Crystal record: W3Al2Si4 (C2)

This crystal was modelled from Mo3Al2Si4 (C2) by replacing Mo by W.

Method
Structure relaxed by r2SCAN in our DFT code. Relaxed separately: PBEsol (our DFT code).

Computing times, on virtual CPUs of a shared AMD EPYC server
Method | k-points | One run
r2SCAN (our DFT code) | 8×8×5 | 91 s on 1 CPU
PBEsol (our DFT code) | 8×8×5 | 61 s on 1 CPU
revTPSS (VASP) | 8×8×5 | not given
TM (VASP) | 8×8×5 | not given
HSE06 (our DFT code) | 8×8×5 | 1.7 min on 4 CPUs
One run is the wall time to compute the 9-atom cell from scratch, at fixed geometry with those k-points, plus any analysis of its bands, orbitals and charges, which differs between methods.

The resistivity is only the part that phonons cause in a perfect, ordered crystal, by the Boltzmann equation with harmonic phonons and no thermal expansion. In tests, half of 74 compounds measured 1.1 to 2 times r2SCAN's value, or 1.2 to 2.1 times PBEsol's, in part from their defects. A quarter measured more, carbides often several times as much, and a few about a third less than was computed. Spin-orbit coupling is left out, and can matter with W: in tests with Ta, W, Re, Ir and Pt, leaving it out put the resistivity 4 to 36% low. The mean over directions is the inverse of the mean conductivity, and is near a polycrystal's value.

Structure
Monoclinic, C2 (No. 5), with a = 4.686 Å, b = 8.154 Å, c = 6.543 Å, β = 90.2°
Al 4c (0.242, 0.416, 0.339)
Si 2a (0, 0.342, 0), 2a (0, 0.656, 0), 4c (0.255, 0.082, 0.332)
W 2a (0, 0.000, 0), 4c (0.252, 0.246, 0.677)

Properties
Method | Formation energy (eV/atom) | Volume per atom (Å³) | Resistivity from phonons at 300 K (mean over directions), in μΩ cm | Bulk modulus (GPa)
r2SCAN | −0.274 | 13.89 | 48.2 | n/a
PBEsol | −0.357 | 13.83 | 47.7 | 213

It has no band gap in r2SCAN, and the states at the Fermi level are mainly W d. It has none in HSE06 either.

Stability
At 0 K, r2SCAN finds no imaginary vibration in a supercell of 162 atoms.